Relaxed structures: P2Se

In P2Se, a fraction x of the Se atoms was replaced by S. Every composition used one cell of 12 atoms with 4 of these sites, and the atoms and the lattice relaxed.

P2Se (C2/m), relaxed in r2SCAN+D3(BJ) (our DFT code):
{"group": "C2/m", "cell": {"a": 11.034, "b": 3.31, "c": 8.96, "beta": 119.73}, "sites": [["P", "4i", 0.0592, 0, 0.2073], ["P", "4i", 0.1786, 0, 0.4958], ["Se", "4i", 0.0962, 0.5, 0.8264]]}

P2Se (C2/m), relaxed in rVV10 (our DFT code):
{"group": "C2/m", "cell": {"a": 10.947, "b": 3.379, "c": 8.993, "beta": 119.28}, "sites": [["P", "4i", 0.0572, 0, 0.2049], ["P", "4i", 0.1769, 0, 0.4955], ["Se", "4i", 0.1029, 0.5, 0.8299]]}

P2Se (started in C2/m), relaxed in HSE06+D3(BJ) (our DFT code):
{"group": "P-1", "cell": {"a": 3.282, "b": 5.532, "c": 7.783, "alpha": 95.19, "beta": 102.15, "gamma": 107.24}, "sites": [["P", "2i", 0.1439, 0.0867, 0.201], ["P", "2i", 0.3208, 0.1441, 0.4976], ["Se", "2i", 0.2262, 0.6243, 0.8278]]}

P2Se (started in C2/m), relaxed in LDA (CP2K) (doubtful: it relaxed to a cell whose proportions differ from the given one's by over 8%):
{"group": "P-1", "cell": {"a": 3.324, "b": 5.445, "c": 7.595, "alpha": 75.64, "beta": 77.37, "gamma": 72.25}, "sites": [["P", "2i", 0.0518, 0.0865, 0.809], ["P", "2i", 0.1768, 0.1475, 0.4991], ["Se", "2i", 0.391, 0.3872, 0.83]]}

P8Se3S (P1), relaxed in rVV10 (our DFT code) (doubtful: two programs disagree under rVV10):
12
Lattice="-5.4576 1.6707 -0.2114 0.0001 6.6832 -0.0007 -0.7568 -1.67 -7.8654" pbc="T T T"
Se -2.703 3.34 -6.645
S -2.587 0.001 -6.518
P -1.126 1.617 -6.288
P -1.129 5.066 -6.282
P -5.056 1.662 -4.084
P -5.055 5.021 -4.104
P -1.151 1.671 -4.006
P -1.168 5.013 -4.004
P -5.13 1.686 -1.805
P -5.113 4.999 -1.817
Se -3.511 3.335 -1.495
Se -3.557 6.69 -1.416

P8Se3S (P1), relaxed in HSE06+D3(BJ) (our DFT code):
12
Lattice="-5.2642 1.6239 -0.2787 -0.0001 6.4951 -0.0011 -0.8379 -1.6225 -7.5386" pbc="T T T"
Se -2.69 3.247 -6.371
S -2.585 0.002 -6.286
P -1.153 1.576 -6.063
P -1.156 4.921 -6.056
P -4.915 1.614 -3.995
P -4.92 4.883 -4.016
P -1.174 1.621 -3.834
P -1.195 4.875 -3.83
P -4.988 1.639 -1.769
P -4.974 4.858 -1.782
Se -3.409 3.242 -1.494
Se -3.454 6.501 -1.415

P4SeS (P-1), relaxed in HSE06+D3(BJ) (our DFT code):
{"group": "P-1", "cell": {"a": 5.489, "b": 6.426, "c": 7.744, "alpha": 102.04, "beta": 95.04, "gamma": 106.91}, "sites": [["P", "2i", 0.0902, 0.067, 0.2002], ["P", "2i", 0.0919, 0.5779, 0.201], ["P", "2i", 0.1443, 0.6629, 0.4997], ["P", "2i", 0.1487, 0.1593, 0.4979], ["S", "2i", 0.3554, 0.8813, 0.1717], ["Se", "2i", 0.3835, 0.3871, 0.1709]]}

P4SeS (P-1), relaxed in LDA (CP2K) (doubtful: it relaxed to a cell whose proportions differ from the given one's by over 8%):
{"group": "P-1", "cell": {"a": 5.395, "b": 6.488, "c": 7.551, "alpha": 102.48, "beta": 96.38, "gamma": 107.4}, "sites": [["P", "2i", 0.0884, 0.0644, 0.1899], ["P", "2i", 0.0908, 0.5752, 0.1899], ["P", "2i", 0.1481, 0.664, 0.502], ["P", "2i", 0.1523, 0.1615, 0.5014], ["S", "2i", 0.3622, 0.8832, 0.1689], ["Se", "2i", 0.3959, 0.3892, 0.1666]]}

P8SeS3 (P1), relaxed in rVV10 (our DFT code) (doubtful: two programs disagree under rVV10):
12
Lattice="-5.4145 1.6332 -0.2009 -0.0003 6.5317 -0.0005 -0.7357 -1.6323 -7.8226" pbc="T T T"
S -2.567 -0.004 -6.566
S -2.598 3.27 -6.509
P -1.137 1.643 -6.252
P -1.128 4.889 -6.264
P -4.988 1.633 -4.076
P -5.004 4.899 -4.073
P -1.156 1.625 -3.964
P -1.156 4.907 -3.982
P -5.05 1.59 -1.789
P -5.051 4.943 -1.784
S -3.598 6.532 -1.495
Se -3.47 3.267 -1.388

P8SeS3 (P1), relaxed in HSE06+D3(BJ) (our DFT code):
12
Lattice="-5.2262 1.591 -0.2608 -0.0007 6.3615 -0.0009 -0.8068 -1.5892 -7.5" pbc="T T T"
S -2.553 -0.002 -6.326
S -2.585 3.185 -6.268
P -1.155 1.601 -6.025
P -1.147 4.762 -6.039
P -4.848 1.589 -3.982
P -4.869 4.775 -3.977
P -1.175 1.581 -3.792
P -1.18 4.782 -3.812
P -4.913 1.551 -1.75
P -4.916 4.813 -1.743
S -3.49 6.362 -1.465
Se -3.372 3.183 -1.391

P2S (C2/m), relaxed in r2SCAN+D3(BJ) (our DFT code) (doubtful: two programs disagree under rVV10):
{"group": "C2/m", "cell": {"a": 10.809, "b": 3.175, "c": 8.833, "beta": 119.93}, "sites": [["P", "4i", 0.0529, 0, 0.2038], ["P", "4i", 0.1771, 0, 0.498], ["S", "4i", 0.093, 0.5, 0.8288]]}

P2S (started in C2/m), relaxed in rVV10 (our DFT code) (doubtful: two programs disagree under rVV10):
{"group": "P-1", "cell": {"a": 3.228, "b": 5.634, "c": 7.992, "alpha": 93.57, "beta": 101.65, "gamma": 106.64}, "sites": [["P", "2i", 0.1522, 0.1008, 0.2034], ["P", "2i", 0.3222, 0.1463, 0.4981], ["S", "2i", 0.2319, 0.6348, 0.8291]]}

P2S (started in C2/m), relaxed in HSE06+D3(BJ) (our DFT code):
{"group": "P-1", "cell": {"a": 3.147, "b": 5.442, "c": 7.679, "alpha": 78.39, "beta": 78.18, "gamma": 73.2}, "sites": [["P", "2i", 0.0516, 0.0965, 0.8002], ["P", "2i", 0.1756, 0.1493, 0.4997], ["S", "2i", 0.4026, 0.3647, 0.8301]]}

P2S (C2/m), relaxed in LDA (CP2K) (doubtful: it relaxed to a cell whose proportions differ from the given one's by over 8%):
{"group": "C2/m", "cell": {"a": 10.255, "b": 3.17, "c": 8.146, "beta": 118.1}, "sites": [["P", "4i", 0.0471, 0, 0.1891], ["P", "4i", 0.1754, 0, 0.5034], ["S", "4i", 0.1032, 0.5, 0.835]]}
